Orthorhombic As2Sb2Se3Te3 from first principles

This crystal was built from Bi2Sb2Se3Te3 (Imm2; itself made from Sb2Te3 by substitution) by replacing Bi by As.

How was it computed?
We optimised the atoms and lattice with plane-wave r2SCAN in VASP, keeping the symmetry. For comparison we relaxed it with PBEsol (VASP) and the machine-learned potential PET-OMat-S.

Computing times, on virtual CPUs of a shared AMD EPYC server
Method | k-points | One run
r2SCAN (VASP) | 7×7×7 | not given
r2SCAN (GPAW) | 7×7×7 | 17 min on 8 CPUs
PBEsol (VASP) | 7×7×7 | not given
OFR2 (VASP) | 7×7×7 | not given
PET-OMat-S | n/a | under 1 s on 1 CPU
One run is the wall time to compute the 10-atom cell from scratch, at fixed geometry with those k-points, plus any analysis of its bands, orbitals and charges, which differs between methods.

A machine-learned potential finds that this structure, once disturbed, distorts and gains at least 83 meV per atom. The density of states is a broadened average over interpolated bands, and can be 20% or more from the value at the Fermi level itself.

Where are the atoms?
The crystal is orthorhombic (Imm2). Its primitive cell in fractional coordinates:
a, b, c = 4.038, 6.096, 11.739 Å; α, β, γ = 105.05°, 99.9°, 90°
Se 0.8807 0.8807 0.7613
Se 0.3118 0.3118 0.6236
Se 0.503 0.503 0.006
Sb 0.0982 0.5982 0.1965
Sb 0.8938 0.3938 0.7876
Te 0.1106 0.1106 0.2212
Te 0.6984 0.6984 0.3967
Te 0.5002 0.0002 0.0005
As 0.3079 0.8079 0.6158
As 0.6954 0.1954 0.3908

What does the calculation predict?
Property | r2SCAN | PBEsol | PET-OMat-S
Formation energy (eV/atom) | 0.087 | 0.021 | 0.039
Volume per atom (Å³) | 27.46 | 25.76 | 27.86
Density of states at E_F (states/eV per atom) | 0.49 | 0.58 | n/a

It has no band gap in r2SCAN.

What is known of its stability?
At 0 K, PET-OMat-S finds it unstable, with imaginary vibration at the zone centre (down to 77i cm⁻¹). In r2SCAN it is unstable against its elements.